Computed properties of HfNiSi2 (Cmcm)

HfNiSi2 was derived from ZrNiSi2 (Cmcm) by replacing Zr by Hf.

The DFT code relaxed the cell in r2SCAN, with the DFT code's soft PAW datasets, plane waves to 500 eV, Gaussian smearing of 0.1 eV. A copy was also relaxed with PBEsol and the machine-learned potential MACE-MPA-0.

Computing times, on virtual CPUs of a shared AMD EPYC server
Method | k-points | One run
r2SCAN | 10×10×10 | 2.8 min on 1 CPU
PBEsol | 10×10×10 | 93 s on 1 CPU
r2SCAN+rVV10 | 10×10×10 | 73 s on 1 CPU
HSE06 | 8×8×8 | 55 s on 8 CPUs
MACE-MPA-0 | n/a | under 1 s on 1 CPU
One run is the wall time to compute the 8-atom cell from scratch, at fixed geometry with those k-points, plus any analysis of its bands, orbitals and charges, which differs between methods.

The properties listed below are for a state with no moment on Ni. The density of states is a broadened average over interpolated bands, and can be 20% or more from the value at the Fermi level itself.

The crystal is orthorhombic (Cmcm). Its primitive cell in POSCAR format:
HfNiSi2
1.0
3.634 0 0
0 0 3.7848
1.817 -8.2847 0
Si Ni Hf
4 2 2
Direct
0.4607 0.75 0.0785
0.5393 0.25 0.9215
0.748 0.75 0.5041
0.252 0.25 0.4959
0.33 0.75 0.34
0.67 0.25 0.66
0.0933 0.75 0.8134
0.9067 0.25 0.1866

Property | Method and value
Formation energy (eV/atom) | r2SCAN gives −0.673, PBEsol gives −0.741, MACE-MPA-0 gives −0.644
Volume per atom (Å³) | r2SCAN gives 14.24, PBEsol gives 14.12, MACE-MPA-0 gives 14.56
Bulk modulus (GPa) | r2SCAN gives 175, PBEsol gives 175, MACE-MPA-0 gives 146
Density of states at E_F (states/eV per atom) | r2SCAN gives 0.18, PBEsol gives 0.19
Shear modulus (GPa) | r2SCAN gives 83, PBEsol gives 80, MACE-MPA-0 gives 52
Debye temperature from elasticity (K) | r2SCAN gives 428, PBEsol gives 419, MACE-MPA-0 gives 340
Highest phonon at Γ (cm⁻¹) | PBEsol gives 514, MACE-MPA-0 gives 486

It has no band gap in r2SCAN. It has none in HSE06 either.

At 0 K, PBEsol finds no imaginary vibration at the zone centre.